Relaxed structures: WMoO6

In WMoO6, every W atom was replaced by Cr or Te. Each began in the structure of WMoO6, and the atoms and the lattice relaxed within its symmetry.

WMoO6 (P4212), unstable to distortion according to a learned potential, relaxed in PBEsol (VASP):
{"group": "P42_12", "cell": {"a": 5.212, "c": 7.94}, "sites": [["Mo", "2c", 0, 0.5, 0.4635], ["O", "2c", 0, 0.5, 0.2453], ["O", "2c", 0, 0.5, 0.7434], ["O", "4e", 0.2007, 0.2007, 0], ["O", "4f", 0.2049, 0.7951, 0.5], ["W", "2c", 0, 0.5, 0.9639]]}

CrMoO6 (P4212), unstable to distortion according to a learned potential, relaxed in PBEsol (VASP):
{"group": "P42_12", "cell": {"a": 4.952, "c": 8.814}, "sites": [["Cr", "2c", 0, 0.5, 0.9567], ["Mo", "2c", 0, 0.5, 0.4441], ["O", "2c", 0, 0.5, 0.2528], ["O", "2c", 0, 0.5, 0.7778], ["O", "4e", 0.2482, 0.2482, 0], ["O", "4f", 0.1826, 0.8174, 0.5]]}

TeMoO6 (P4/mbm), unstable to distortion according to a learned potential, relaxed in PBEsol (VASP):
{"group": "P4/mbm", "cell": {"a": 5.238, "c": 7.588}, "sites": [["Mo", "2b", 0, 0, 0.5], ["O", "4e", 0, 0, 0.2513], ["O", "4g", 0.1791, 0.6791, 0], ["O", "4h", 0.1984, 0.3016, 0.5], ["Te", "2a", 0, 0, 0]]}

CrMoO6 (P4212), held on the lattice of WMoO6, relaxed in PBEsol (VASP) (doubtful):
{"group": "P42_12", "cell": {"a": 5.212, "c": 7.941}, "sites": [["Cr", "2c", 0, 0.5, 0.9662], ["Mo", "2c", 0, 0.5, 0.4566], ["O", "2c", 0, 0.5, 0.243], ["O", "2c", 0, 0.5, 0.7656], ["O", "4e", 0.2498, 0.2498, 0], ["O", "4f", 0.213, 0.787, 0.5]]}
